Ta3W2Al5 (P4/mmm)

This crystal was built from Ta3W2Ru5 (P4/mmm; itself made from TaRu by substitution) by replacing Ru by Al.

The geometry is from PBEsol (GPAW, 550 eV cutoff) under symmetry constraints. Values from the machine-learned potential MACE-MPA-0 and LDA (VASP) follow a separate relaxation.

Computing times, on virtual CPUs of a shared server
Method | k-points | One run
PBEsol (GPAW) | 11×11×2 | 2.4 min on 2 CPUs
LDA (VASP) | 11×11×2 | not given
revTPSS (VASP) | 11×11×2 | not given
MACE-MPA-0 | n/a | under 1 s on 1 CPU
One run is the wall time to compute the 10-atom cell from scratch, at fixed geometry with those k-points, plus any analysis of its bands, orbitals and charges, which differs between methods.

A machine-learned potential finds that this structure, once disturbed, distorts and gains at least 8 meV per atom. The density of states is a broadened average over interpolated bands, and can be 20% or more from the value at the Fermi level itself.

Method | Formation energy (eV/atom) | Volume per atom (Å³) | Density of states at E_F (states/eV per atom)
PBEsol | −0.072 | 15.90 | 0.57
MACE-MPA-0 | −0.097 | 16.15 | n/a
LDA | −0.082 | 15.57 | 0.57

It has no band gap in PBEsol, and the states at the Fermi level are mainly W d and Ta d.

At 0 K, MACE-MPA-0 finds almost no stiffness against one strain.

The crystal is tetragonal (P4/mmm). Its primitive cell in POSCAR format:
Ta3W2Al5
1.0
2.7732 0 0
0 2.7732 0
0 0 20.6717
Al Ta W
5 3 2
Direct
0 0 0
0 0 0.2037
0 0 0.3983
0 0 0.6017
0 0 0.7963
0.5 0.5 0.1022
0.5 0.5 0.5
0.5 0.5 0.8978
0.5 0.5 0.3011
0.5 0.5 0.6989